Relaxed structures: Cs2InBiI6

Shear strain was applied to Cs2InBiI6 between [1-100] and [0001]. The strain is the decrease of the right angle between them, in hundredths of a radian. Only the atoms relaxed in the strained cells.

Cs2InBiI6 (R3), +0.75% shear strain between [1-100] and [0001], relaxed in PBEsol:
10
Lattice="2.5747 6.9683 -4.4141 -5.0707 6.9398 0 2.5747 6.9683 4.4141" pbc="T T T"
I -0.746 7.947 -2.388
I 3.389 11.446 -1.999
I -3.37 11.398 -1.89
Cs 0.001 0.811 -0.006
Bi 0.023 6.188 0
Cs 0.04 11.237 0.007
In 0.062 16.614 -0.001
I 2.487 7.951 0.507
I -1.65 7.966 1.853
I 0.114 11.424 3.917

Cs2InBiI6 (R3), +1.5% shear strain between [1-100] and [0001], relaxed in PBEsol:
10
Lattice="2.6009 6.9778 -4.4141 -5.0445 6.9208 0 2.6009 6.9778 4.4141" pbc="T T T"
I -0.757 7.648 -2.566
I 3.451 11.664 -1.847
I -3.376 11.114 -1.701
I -2.458 4.423 -0.301
Cs 0.013 0.919 -0.127
Bi 0.047 6.167 0
In 0.125 16.605 0
Cs 0.079 11.413 0.127
I 2.552 7.91 0.302
I -1.576 8.141 1.7

Cs2InBiI6 (R3), +2.25% shear strain between [1-100] and [0001], relaxed in PBEsol:
10
Lattice="2.6272 6.9873 -4.4141 -5.0183 6.9018 0 2.6272 6.9873 4.4141" pbc="T T T"
I -0.727 7.624 -2.58
I 3.492 11.695 -1.834
I -3.334 11.076 -1.684
I -2.441 4.421 -0.283
Cs 0.016 0.921 -0.135
Bi 0.07 6.166 0
In 0.188 16.605 -0.001
Cs 0.12 11.417 0.134
I 2.584 7.91 0.285
I -1.545 8.158 1.684
